Relaxed structures: InS

The amount of Te in InS was varied, by putting it in place of one In atom in cells of 32, 16 and 8 atoms. In each cell the atoms and the lattice relaxed.

Te substituting for In in InS (Pnnm), 6.25% Te, relaxed in r2SCAN (our DFT code):
32
Lattice="-9.2231 0.0622 0 4.6115 -0.0311 8.1156 -0.069 10.7196 0" pbc="T T T"
Te -7.96 1.007 0
In -4.049 1.315 0
S -5.044 3.648 0
S -0.07 3.76 0
S -9.073 6.991 0
S -4.483 7.063 0
In -0.584 9.344 0
In -5.275 9.483 0
S -2.551 1.74 1.978
In -1.692 4.115 1.956
In -2.922 6.659 1.998
S -6.793 9.081 2.043
S -2.126 9.082 2.009
In -6.478 4.124 2.073
In -7.546 6.689 2.061
S -7.149 1.71 2.411
In -4.258 1.386 3.85
S -4.459 7.073 4.023
In -5.233 9.473 4.05
S -4.862 3.817 4.051
S -0.25 3.786 4.064
S 0.153 7.042 4.092
In -0.621 9.442 4.066
In 0.353 1.354 4.265
S -2.537 1.679 5.705
In -1.866 4.093 6.042
S 2.06 1.709 6.138
In 1.69 6.628 6.117
In -2.935 6.658 6.055
S -2.181 9.05 6.073
S 2.486 9.051 6.107
In 2.92 4.084 6.159

Te substituting for In in InS (Pnnm), 6.25% Te, relaxed in PBEsol (our DFT code):
32
Lattice="-8.6065 0.0579 0 4.3033 -0.029 8.0859 -0.0594 10.7229 0" pbc="T T T"
Te -7.439 1.084 0
In -3.747 1.303 0
S -4.533 3.702 0
S -8.538 3.851 0
S -8.581 6.892 0
S -4.333 7.002 0
In -0.535 9.322 0
In -4.895 9.476 0
S -2.238 1.661 1.995
In -1.597 4.092 1.971
In -2.728 6.649 1.998
In -7.005 6.719 2.049
S -2.125 9.11 2.001
S -6.47 9.165 2.043
In -6.03 4.144 2.056
S -6.573 1.7 2.4
In -4.026 1.39 3.816
S -4.394 3.873 4.034
S -4.301 7.001 4.021
In -0.54 9.426 4.024
S -0.091 3.844 4.052
S 0.002 6.972 4.065
In -4.844 9.455 4.061
In 0.277 1.361 4.27
S -2.27 1.671 5.686
In -1.727 4.115 6.029
In -2.702 6.69 6.037
S -2.166 9.136 6.043
S 2.066 1.632 6.091
In 2.706 4.063 6.115
In 1.575 6.62 6.088
S 2.179 9.081 6.085

Te substituting for In in InS (Pnnm), 6.25% Te, relaxed in r2SCAN+SOC (our DFT code):
32
Lattice="-9.2381 0.0617 0 4.6191 -0.0308 8.1114 -0.0686 10.7132 0" pbc="T T T"
Te -7.977 0.997 0
In -4.061 1.316 0
S -5.054 3.647 0
S -0.075 3.757 0
S -9.085 6.985 0
S -4.487 7.059 0
In -0.593 9.332 0
In -5.282 9.477 0
S -2.56 1.74 1.975
In -1.695 4.113 1.953
In -2.927 6.654 1.999
S -6.801 9.075 2.042
S -2.129 9.077 2.01
In -6.487 4.122 2.074
In -7.557 6.685 2.06
S -7.156 1.709 2.41
In -4.26 1.385 3.851
S -4.464 7.071 4.023
In -5.24 9.469 4.047
S -4.871 3.814 4.052
S -0.252 3.783 4.059
S 0.155 7.04 4.089
In -0.621 9.438 4.064
In 0.359 1.354 4.26
S -2.537 1.678 5.701
In -1.868 4.091 6.037
S 2.059 1.709 6.137
In 1.692 6.623 6.112
In -2.938 6.654 6.051
S -2.181 9.044 6.07
S 2.49 9.046 6.101
In 2.925 4.082 6.158

Te substituting for In in InS (Pnnm), 6.25% Te, relaxed in MS0 (VASP):
32
Lattice="-9.7349 0.0673 0 4.8674 -0.0337 8.1067 -0.0795 10.6084 0" pbc="T T T"
Te -8.373 0.983 0
In -4.336 1.329 0
S -5.48 3.589 0
S -0.22 3.644 0
S -9.489 6.943 0
S -4.58 7.03 0
In -0.558 9.26 0
In -5.55 9.387 0
In -1.807 4.091 1.938
S -2.847 1.778 1.967
In -7.977 6.595 2.043
In -3.047 6.62 2.004
S -7.052 8.933 2.024
S -2.11 8.995 1.996
In -6.861 4.063 2.096
S -7.653 1.686 2.418
In -4.499 1.369 3.859
S -0.389 3.721 4.048
S -4.574 7.051 4.018
In -5.538 9.386 4.037
S -5.256 3.755 4.059
S 0.294 7.017 4.088
In -0.67 9.352 4.069
In 0.368 1.336 4.247
S -2.786 1.652 5.689
In -1.994 4.03 6.011
S 2.02 1.745 6.14
In -3.11 6.561 6.064
In 1.821 6.587 6.103
S -2.185 8.899 6.083
S 2.757 8.961 6.111
In 3.061 4.058 6.169

Te substituting for In in InS (Pnnm), 6.25% Te, relaxed in HSE06 (our DFT code):
32
Lattice="-9.6826 0.0701 0 4.8413 -0.0351 8.0925 -0.0826 10.5798 0" pbc="T T T"
Te -8.29 0.973 0
In -4.304 1.325 0
S -5.444 3.582 0
S -0.199 3.608 0
S -9.446 6.934 0
S -4.579 7.002 0
In -0.565 9.231 0
In -5.542 9.348 0
In -1.776 4.064 1.924
S -2.814 1.763 1.96
In -3.032 6.604 1.985
S -7.053 8.928 2.018
S -2.101 8.977 1.993
In -6.83 4.052 2.085
In -7.958 6.596 2.059
S -7.599 1.678 2.414
In -4.465 1.388 3.845
S -0.379 3.723 4.045
S -5.22 3.758 4.047
S -4.572 7.03 3.989
In -5.518 9.362 4.011
S 0.269 6.995 4.104
In -0.677 9.327 4.082
In 0.377 1.353 4.247
S -2.758 1.642 5.678
In -1.989 4.017 6.007
In -3.116 6.56 6.033
S 2.027 1.728 6.132
In 1.809 6.569 6.107
S -2.212 8.893 6.075
S 2.74 8.942 6.1
In 3.065 4.028 6.168

Te substituting for In in InS (Pnnm), 12.5% Te, relaxed in r2SCAN (our DFT code):
16
Lattice="-4.144 0.0067 -3.9682 4.144 -0.0067 -3.9682 0.02 -11.3157 0" pbc="T T T"
In -1.607 -6.999 -5.979
In 1.686 -4.313 -5.966
S 2.15 -9.632 -5.89
S -2.044 -1.777 -5.947
In 0.337 -10.01 -3.968
Te -4.049 -9.896 -3.968
S 0.003 -7.474 -3.968
S -4.095 -6.995 -3.968
S -4.111 -3.89 -3.968
S 0.043 -3.936 -3.968
In -0.398 -1.424 -3.968
In 3.77 -1.446 -3.968
S 2.15 -9.632 -2.046
In -1.607 -6.999 -1.958
In 1.686 -4.313 -1.971
S -2.044 -1.777 -1.989

Te substituting for In in InS (Pnnm), 12.5% Te, relaxed in PBEsol (our DFT code):
16
Lattice="-3.9743 0.0138 -3.925 3.9743 -0.0138 -3.925 0.0386 -11.3415 0" pbc="T T T"
S -1.906 -9.662 -5.911
In -1.656 -7.032 -5.907
In 1.727 -4.309 -5.902
S 1.98 -1.765 -5.886
In 0.166 -10.022 -3.925
Te -3.879 -9.864 -3.925
S 0.067 -7.472 -3.925
S -3.888 -6.995 -3.925
S -0.018 -3.989 -3.925
S 3.957 -3.95 -3.925
In -0.196 -1.459 -3.925
In 3.81 -1.444 -3.925
S 1.98 -1.765 -1.964
S -1.906 -9.662 -1.938
In -1.656 -7.032 -1.943
In 1.727 -4.309 -1.948

Te substituting for In in InS (Pnnm), 12.5% Te, relaxed in r2SCAN+SOC (our DFT code):
16
Lattice="-4.1574 0.0064 -3.9682 4.1574 -0.0064 -3.9682 0.0194 -11.2994 0" pbc="T T T"
In -1.607 -6.988 -5.98
In 1.687 -4.309 -5.965
S 2.155 -9.616 -5.888
S -2.047 -1.775 -5.946
In 0.353 -9.995 -3.968
Te -4.063 -9.887 -3.968
S -0.001 -7.463 -3.968
S -4.111 -6.983 -3.968
S -4.12 -3.885 -3.968
S 0.049 -3.927 -3.968
In -0.409 -1.417 -3.968
In 3.768 -1.447 -3.968
S 2.155 -9.616 -2.048
In -1.607 -6.988 -1.957
In 1.687 -4.309 -1.971
S -2.047 -1.775 -1.991

Te substituting for In in InS (Pnnm), 12.5% Te, relaxed in MS0 (VASP):
16
Lattice="-4.2544 0.0024 -3.9719 4.2544 -0.0024 -3.9719 0.0089 -11.2339 0" pbc="T T T"
In -1.646 -6.936 -5.968
In 1.682 -4.29 -5.967
S 2.178 -9.553 -5.894
S -2.044 -1.788 -5.947
In 0.444 -9.958 -3.972
Te -4.185 -9.805 -3.972
S -0.054 -7.442 -3.972
S 4.235 -6.97 -3.972
S -4.177 -3.861 -3.972
S 0.096 -3.891 -3.972
In -0.448 -1.388 -3.972
In 3.82 -1.42 -3.972
S 2.178 -9.553 -2.05
In -1.646 -6.936 -1.976
In 1.682 -4.29 -1.976
S -2.044 -1.788 -1.996

Te substituting for In in InS (Pnnm), 25% Te, relaxed in r2SCAN (our DFT code):
8
Lattice="0 0 3.8507 3.8527 0.0007 0 0 12.5832 0" pbc="T T T"
Te 0.001 1.28 0
S 0 4.556 0
S 0.003 8.398 0
In 0.003 10.949 0
S 1.927 1.492 1.925
In 1.907 5.089 1.925
In 1.936 7.944 1.925
S 1.928 10.626 1.925

Te substituting for In in InS (Pnnm), 25% Te, relaxed in PBEsol (our DFT code):
8
Lattice="0 0 3.8575 3.8398 0.0004 0 -0.0007 12.0844 0" pbc="T T T"
Te 0 1.367 0
S -0.001 4.362 0
S 0 7.987 0
In 3.839 10.53 0
S 1.92 1.566 1.929
In 1.92 4.726 1.929
In 1.919 7.578 1.929
S 1.92 10.224 1.929

Te substituting for In in InS (Pnnm), 25% Te, relaxed in r2SCAN+SOC (our DFT code):
8
Lattice="0 0 3.8507 3.8495 0.0006 0 -0.0003 12.6009 0" pbc="T T T"
Te 0.001 1.279 0
S 0 4.564 0
S 0.002 8.412 0
In 0.002 10.961 0
S 1.926 1.496 1.925
In 1.909 5.097 1.925
In 1.933 7.953 1.925
S 1.926 10.642 1.925

Te substituting for In in InS (Pnnm), 25% Te, relaxed in MS0 (VASP):
8
Lattice="0 0 3.8384 3.8584 0.0011 0 0.0012 12.6649 0" pbc="T T T"
Te 0.001 1.292 0
S 0.003 4.563 0
S 3.857 8.468 0
In 3.858 11.025 0
S 1.931 1.481 1.919
In 1.934 5.154 1.919
In 1.926 7.995 1.919
S 1.928 10.686 1.919
